Relaxed structures: GeSi7

One point defect at a time was put into GeSi7: Si vacancy (site 1 of 3); Ge-on-Si antisite (site 2 of 3); Si-on-Ge antisite. The perfect cell has 32 atoms. Its lattice was held, and the atoms relaxed.

A neutral Si vacancy (site 1 of 3) in GeSi7 (R3), 32-atom cell, relaxed in PBEsol:
31
Lattice="-4.697 -2.7118 -7.656 4.697 -2.7118 -7.656 0 -5.4236 7.656" pbc="T T T"
Si 0.031 -5.421 -13.555
Ge 0.159 -5.549 -11.114
Si 1.087 -7.504 -8.339
Si 1.442 -3.573 -8.304
Si -2.347 -5.221 -8.216
Si -0.011 -5.431 -7.931
Si 1.388 -8.891 -6.356
Si -3.715 -4.863 -6.314
Si 2.343 -2.532 -6.3
Ge 0.01 -5.471 -5.519
Si 2.374 -5.724 -5.153
Si -1.48 -7.345 -5.087
Si -1.11 -3.384 -5.009
Si 2.345 -7.922 -4.393
Si 0.859 -2.19 -4.405
Si -3.321 -6.066 -4.299
Si -0.945 -8.757 -3.22
Si 3.285 -4.688 -3.246
Si -2.288 -4.206 -2.825
Si 0.924 -7.535 -2.511
Si 1.401 -3.507 -2.483
Si -0.097 -5.338 -2.244
Si -1.437 -2.181 -1.432
Si -2.328 -8.444 -1.314
Si 3.824 -5.972 -1.318
Ge -0.035 -5.486 0.184
Si 2.377 -5.721 0.593
Si -0.947 -3.272 0.613
Si -1.448 -7.453 0.663
Si 0.013 -5.367 3.591
Ge -0.034 -5.556 5.993

A neutral Ge-on-Si antisite (site 2 of 3) in GeSi7 (R3), 32-atom cell, relaxed in PBEsol:
32
Lattice="-4.697 -2.7118 -7.656 4.697 -2.7118 -7.656 0 -5.4236 7.656" pbc="T T T"
Si -0.003 -5.428 -13.648
Ge -0.003 -5.416 -11.252
Si 0.952 -7.562 -8.199
Si -2.347 -5.197 -8.23
Si 1.373 -3.508 -8.227
Si -0.005 -5.415 -7.893
Si 1.365 -8.934 -6.309
Si -3.733 -4.86 -6.331
Si 2.35 -2.491 -6.315
Ge -0.003 -5.422 -5.496
Si -1.428 -7.347 -5.163
Si 2.378 -5.711 -5.156
Si -0.95 -3.221 -5.166
Si 2.35 -7.925 -4.397
Si -3.343 -6.231 -4.436
Si 0.979 -2.151 -4.404
Si -2.319 -2.933 -3.265
Si -0.951 -8.643 -3.245
Si 3.283 -4.638 -3.249
Si 0.984 -7.578 -2.485
Ge -2.348 -5.192 -2.489
Si 1.389 -3.503 -2.493
Si 0.04 -5.425 -2.162
Si -2.319 -8.415 -1.33
Si 3.743 -5.94 -1.33
Si -1.423 -1.914 -1.334
Ge 0.002 -5.425 0.232
Si -1.431 -7.34 0.578
Si 2.377 -5.706 0.584
Si -0.96 -3.234 0.573
Si -0.002 -5.434 3.571
Ge 0.004 -5.418 5.969

A neutral Si-on-Ge antisite in GeSi7 (R3), 32-atom cell, relaxed in PBEsol:
{"group": "R3", "cell": {"a": 9.394, "c": 22.968}, "sites": [["Ge", "3a", 0, 0, 0.3238], ["Ge", "3a", 0, 0, 0.5736], ["Ge", "3a", 0, 0, 0.8235], ["Si", "3a", 0, 0, 0.0732], ["Si", "3a", 0, 0, 0.1753], ["Si", "3a", 0, 0, 0.4279], ["Si", "3a", 0, 0, 0.6779], ["Si", "3a", 0, 0, 0.9281], ["Si", "9b", 0.0278, 0.7636, 0.9414], ["Si", "9b", 0.0285, 0.7645, 0.1914], ["Si", "9b", 0.0285, 0.7641, 0.6918], ["Si", "9b", 0.0297, 0.7654, 0.4418], ["Si", "9b", 0.0955, 0.3971, 0.4745], ["Si", "9b", 0.0968, 0.3965, 0.2248], ["Si", "9b", 0.0973, 0.396, 0.975], ["Si", "9b", 0.101, 0.4014, 0.7248]]}
